Computed properties of Fe3Pd2Pt2Ni (P4/nmm)

This crystal was modelled from Fe3Pd4Ni (I4/mmm) by making a 2 + 2 superlattice of Pd and Pt (001) planes.

How was it computed?
We optimised the atoms and lattice with plane-wave PBEsol in VASP, keeping the symmetry. We then ran the hybrid HSE12 (our DFT code) on the result. For comparison we relaxed it with r2SCAN (our DFT code).

Computing times, on virtual CPUs of a shared AMD EPYC server
Method | k-points | One run
PBEsol (VASP) | 9×9×3 | not given
r2SCAN (our DFT code) | 9×9×3 | 96 s on 2 CPUs
HSE12 (our DFT code) | 9×9×3 | 1.8 min on 16 CPUs
PBEsol+DMFT (w2dynamics) | 10×10×2 | not given
One run is the wall time to compute the 16-atom cell from scratch, at fixed geometry with those k-points, plus any analysis of its bands, orbitals and charges, which differs between methods. DMFT's k-points and times are for primitive cells, which can have fewer atoms, and one run covers its bands and all the iterations of its loop.

The anisotropy is the energy with the spins across an axis, as a mean over such directions, less that with them along it. Here that axis is the crystal's main axis of symmetry. It is the spin-orbit part alone, with no dipolar or shape energy, for a perfectly ordered crystal at 0 K, from the magnetic force theorem on a finer k-mesh than the one listed (in the first method, 17×17×5). In tests on 17 metals, PBEsol gave the measured sign for 16, but came within a factor of two for only 10. HSE12 tends to make a metal's bands too wide and its moments too large, so a GGA is often nearer to measurement. HSE12 is a refit of the screened hybrid HSE06, with more exact exchange. Bulk Fe3Pd2Pt2Ni (2 + 2 superlattice) was computed with parallel spins. At its relaxed geometry under PBEsol, the lower of two antiparallel starts ends within 15 meV per magnetic atom, so the true order is left open.

What does the calculation predict?
Formation energy (eV/atom): PBEsol gives −0.120, r2SCAN gives −0.222
Spin moment per atom (μB): PBEsol gives 1.36, HSE12 gives 1.62, r2SCAN gives 1.50
Volume per atom (Å³): PBEsol gives 13.16, r2SCAN gives 13.61
Magnetocrystalline anisotropy (positive for an easy axis), in meV/atom: PBEsol gives 0.517, r2SCAN gives 0.231

It has no band gap in PBEsol. It has none in HSE12 either. Dynamical mean-field theory (PBEsol+DMFT in w2dynamics; U = 6.6 eV and J = 0.82 eV on Fe d; U = 8.5 eV and J = 0.93 eV on Ni d; U = 5.1 eV and J = 0.7 eV on Pd d) describes the paramagnet at 600 K. Such results depend on U and J. The paramagnet is a bad metal, in which d electrons of Fe scatter too strongly to form quasiparticles, so it has no mass enhancement. It has unscreened d moments of up to 2.8 μB.

Where are the atoms?
The crystal is tetragonal, P4/nmm (No. 129, origin choice 1), with a = 3.786 Å, c = 14.695 Å. Its sites are Fe 2c (0, 1/2, 0.2511), 2c (1/2, 0, 0.0010), 2c (1/2, 0, 0.4992); Ni 2c (1/2, 0, 0.2504); Pt 4f (0, 0, 0.1265); Pd 4f (0, 0, 0.3751).